Relaxed structures: NbV3O8

One point defect at a time was put into NbV3O8: O vacancy (site 2 of 3); V vacancy (site 1 of 2); V vacancy (site 2 of 2). The perfect cell has 24 atoms. Its lattice was held, and the atoms relaxed.

A neutral O vacancy (site 2 of 3) in NbV3O8 (Cmmm), 24-atom cell, spin-polarized, relaxed in PBEsol (VASP):
{"group": "Imm2", "cell": {"a": 6.524, "b": 11.545, "c": 6.492}, "sites": [["Nb", "2a", 0, 0, 0.435], ["Nb", "2b", 0, 0.5, 0.4987], ["O", "2a", 0, 0, 0.1473], ["O", "2b", 0, 0.5, 0.1991], ["O", "2b", 0, 0.5, 0.8049], ["O", "4d", 0, 0.2574, 0.2131], ["O", "4d", 0, 0.2577, 0.7993], ["O", "8e", 0.1973, 0.12, 0.5105], ["O", "8e", 0.2121, 0.3751, 0.4982], ["V", "4d", 0, 0.1523, 0.0124], ["V", "4d", 0, 0.2504, 0.5089], ["V", "4d", 0, 0.3764, 0.0026]]}

A neutral V vacancy (site 1 of 2) in NbV3O8 (Cmmm), 24-atom cell, spin-polarized, relaxed in PBEsol (VASP):
23
Lattice="6.4922 0 0 0 -6.5243 0 -3.2461 3.2621 -5.7726" pbc="T T T"
Nb 0 -3.262 -5.754
Nb 3.246 0 -5.751
O -1.296 0 -5.582
O 1.296 0 -5.582
V 0 0 -4.467
O 0 -1.912 -4.308
O 3.246 -1.312 -4.285
O 3.246 1.312 -4.285
O 0 1.912 -4.308
V 3.246 -3.262 -4.117
O 1.87 -3.262 -3.092
O 4.622 -3.262 -3.092
V 0 -3.262 -2.884
O -1.282 0 -2.838
O 1.282 0 -2.838
V 3.246 0 -2.75
O 3.246 -5.291 -1.528
O 0 -4.569 -1.468
O 0 -1.955 -1.468
O 3.246 -1.234 -1.528
V 0 0 -1.512
O 1.245 0 -0.041
O 5.247 0 -0.041

A neutral V vacancy (site 2 of 2) in NbV3O8 (Cmmm), 24-atom cell, spin-polarized, relaxed in PBEsol (VASP):
{"group": "Immm", "cell": {"a": 6.492, "b": 6.524, "c": 11.545}, "sites": [["Nb", "4j", 0, 0.5, 0.2344], ["O", "4e", 0.2006, 0, 0], ["O", "4f", 0.1844, 0, 0.5], ["O", "8l", 0, 0.2764, 0.1338], ["O", "8l", 0, 0.3034, 0.3806], ["O", "8m", 0.1934, 0, 0.2544], ["V", "2b", 0, 0.5, 0.5], ["V", "4i", 0, 0, 0.1177], ["V", "4i", 0, 0, 0.3837]]}
